Relaxed structures: Co7NiSi8

Biaxial strain was applied to Co7NiSi8 in the (0001) plane. Positive strain is tensile. Indices refer to the conventional cell of the ordered crystal (R3). On the cubic axes of the simpler crystal in which Co and Ni aren't told apart, (0001) is of the type {111}. The atoms and the rest of the lattice relaxed, so that the only stress is the imposed one.

Co7NiSi8 (R3), relaxed in rSCAN (VASP):
{"group": "R3", "cell": {"a": 6.207, "c": 15.249}, "sites": [["Co", "3a", 0, 0, 0.0725], ["Co", "9b", 0.093, 0.4032, 0.9752], ["Co", "9b", 0.0976, 0.3994, 0.4757], ["Ni", "3a", 0, 0, 0.5738], ["Si", "3a", 0, 0, 0.4209], ["Si", "3a", 0, 0, 0.9213], ["Si", "9b", 0.0389, 0.7714, 0.1921], ["Si", "9b", 0.0424, 0.7678, 0.6942]]}

Co7NiSi8 (R3), -1.5% biaxial strain in the (0001) plane, relaxed in PBEsol (VASP):
{"group": "R3", "cell": {"a": 6.115, "c": 15.433}, "sites": [["Co", "3a", 0, 0, 0.0731], ["Co", "9b", 0.095, 0.4032, 0.9747], ["Co", "9b", 0.0991, 0.4002, 0.4753], ["Ni", "3a", 0, 0, 0.5743], ["Si", "3a", 0, 0, 0.4212], ["Si", "3a", 0, 0, 0.9217], ["Si", "9b", 0.0391, 0.7718, 0.1922], ["Si", "9b", 0.042, 0.7684, 0.6943]]}

Co7NiSi8 (R3), -0.75% biaxial strain in the (0001) plane, relaxed in PBEsol (VASP):
{"group": "R3", "cell": {"a": 6.161, "c": 15.34}, "sites": [["Co", "3a", 0, 0, 0.073], ["Co", "9b", 0.0942, 0.4029, 0.9749], ["Co", "9b", 0.0984, 0.3997, 0.4754], ["Ni", "3a", 0, 0, 0.5741], ["Si", "3a", 0, 0, 0.421], ["Si", "3a", 0, 0, 0.9215], ["Si", "9b", 0.039, 0.7716, 0.1922], ["Si", "9b", 0.0422, 0.7681, 0.6943]]}

Co7NiSi8 (R3), +0.75% biaxial strain in the (0001) plane, relaxed in PBEsol (VASP):
{"group": "R3", "cell": {"a": 6.254, "c": 15.167}, "sites": [["Co", "3a", 0, 0, 0.0727], ["Co", "9b", 0.0926, 0.4024, 0.9753], ["Co", "9b", 0.0972, 0.3987, 0.4757], ["Ni", "3a", 0, 0, 0.5739], ["Si", "3a", 0, 0, 0.4206], ["Si", "3a", 0, 0, 0.921], ["Si", "9b", 0.0389, 0.7712, 0.1921], ["Si", "9b", 0.0425, 0.7676, 0.6942]]}

Co7NiSi8 (R3), +1.5% biaxial strain in the (0001) plane, relaxed in PBEsol (VASP):
{"group": "R3", "cell": {"a": 6.301, "c": 15.088}, "sites": [["Co", "3a", 0, 0, 0.0726], ["Co", "9b", 0.0918, 0.4022, 0.9755], ["Co", "9b", 0.0966, 0.3982, 0.4758], ["Ni", "3a", 0, 0, 0.5738], ["Si", "3a", 0, 0, 0.4204], ["Si", "3a", 0, 0, 0.9207], ["Si", "9b", 0.0389, 0.771, 0.1921], ["Si", "9b", 0.0427, 0.7673, 0.6941]]}

Co7NiSi8 (R3), +1.5% biaxial strain in the (0001) plane, relaxed in rSCAN (VASP):
{"group": "R3", "cell": {"a": 6.3, "c": 15.088}, "sites": [["Co", "3a", 0, 0, 0.0722], ["Co", "9b", 0.0913, 0.403, 0.9756], ["Co", "9b", 0.0964, 0.3986, 0.4759], ["Ni", "3a", 0, 0, 0.5736], ["Si", "3a", 0, 0, 0.4205], ["Si", "3a", 0, 0, 0.9207], ["Si", "9b", 0.0389, 0.771, 0.192], ["Si", "9b", 0.0429, 0.7673, 0.6941]]}

Co7NiSi8 (R3), +1.5% biaxial strain in the (0001) plane, other dimensions held, relaxed in PBEsol (VASP):
{"group": "R3", "cell": {"a": 6.301, "c": 15.251}, "sites": [["Co", "3a", 0, 0, 0.0723], ["Co", "9b", 0.0919, 0.403, 0.9755], ["Co", "9b", 0.0967, 0.399, 0.4758], ["Ni", "3a", 0, 0, 0.5735], ["Si", "3a", 0, 0, 0.4204], ["Si", "3a", 0, 0, 0.9208], ["Si", "9b", 0.0392, 0.7713, 0.1921], ["Si", "9b", 0.0429, 0.7677, 0.6942]]}
